Relaxed structures: CaFeOS

One point defect at a time was put into CaFeOS: S vacancy; Ca vacancy; Fe vacancy. The perfect cell has 32 atoms. Its lattice was held, and the atoms relaxed.

A neutral S vacancy in CaFeOS (P63mc), 32-atom cell, spin-polarized, not the ground state, relaxed in PBEsol:
{"group": "P3m1", "cell": {"a": 7.451, "c": 10.886}, "sites": [["Ca", "1a", 0, 0, 0.19], ["Ca", "1c", "2/3", "1/3", 0.6971], ["Ca", "3d", 0.1682, 0.3363, 0.7063], ["Ca", "3d", 0.5016, 0.0031, 0.2246], ["Fe", "1b", "1/3", "2/3", 0.4508], ["Fe", "1b", "1/3", "2/3", 0.9438], ["Fe", "3d", 0.2327, 0.1163, 0.4421], ["Fe", "3d", 0.3379, 0.169, 0.9429], ["O", "1b", "1/3", "2/3", 0.281], ["O", "1b", "1/3", "2/3", 0.7745], ["O", "3d", 0.317, 0.1585, 0.2805], ["O", "3d", 0.3344, 0.1672, 0.7733], ["S", "1c", "2/3", "1/3", 0.0302], ["S", "3d", 0.1675, 0.335, 0.0198], ["S", "3d", 0.5024, 0.0048, 0.5167]]}

A neutral Ca vacancy in CaFeOS (P63mc), 32-atom cell, spin-polarized, not the ground state, relaxed in PBEsol:
{"group": "P3m1", "cell": {"a": 7.451, "c": 10.886}, "sites": [["Ca", "1b", "1/3", "2/3", 0.2126], ["Ca", "3d", 0.3324, 0.1662, 0.2101], ["Ca", "3d", 0.5, 0.0001, 0.706], ["Fe", "1c", "2/3", "1/3", 0.4398], ["Fe", "1c", "2/3", "1/3", 0.9464], ["Fe", "3d", 0.1632, 0.3263, 0.4461], ["Fe", "3d", 0.1655, 0.331, 0.9416], ["O", "1c", "2/3", "1/3", 0.2709], ["O", "1c", "2/3", "1/3", 0.7794], ["O", "3d", 0.1664, 0.3327, 0.2773], ["O", "3d", 0.1837, 0.3673, 0.7811], ["S", "1a", 0, 0, 0.0253], ["S", "1b", "1/3", "2/3", 0.5138], ["S", "3d", 0.0011, 0.5005, 0.0258], ["S", "3d", 0.3391, 0.1695, 0.516]]}

A neutral Fe vacancy in CaFeOS (P63mc), 32-atom cell, spin-polarized, not the ground state, relaxed in PBEsol:
{"group": "P3m1", "cell": {"a": 7.451, "c": 10.886}, "sites": [["Ca", "1a", 0, 0, 0.2116], ["Ca", "1c", "2/3", "1/3", 0.7003], ["Ca", "3d", 0.0079, 0.5039, 0.2183], ["Ca", "3d", 0.169, 0.338, 0.7068], ["Fe", "1b", "1/3", "2/3", 0.9535], ["Fe", "3d", 0.3378, 0.1689, 0.9415], ["Fe", "3d", 0.3429, 0.1714, 0.4496], ["O", "1b", "1/3", "2/3", 0.2394], ["O", "1b", "1/3", "2/3", 0.7835], ["O", "3d", 0.3283, 0.1641, 0.2817], ["O", "3d", 0.3341, 0.167, 0.7733], ["S", "1a", 0, 0, 0.5191], ["S", "1c", "2/3", "1/3", 0.0246], ["S", "3d", 0.0056, 0.5028, 0.5221], ["S", "3d", 0.1627, 0.3254, 0.0171]]}
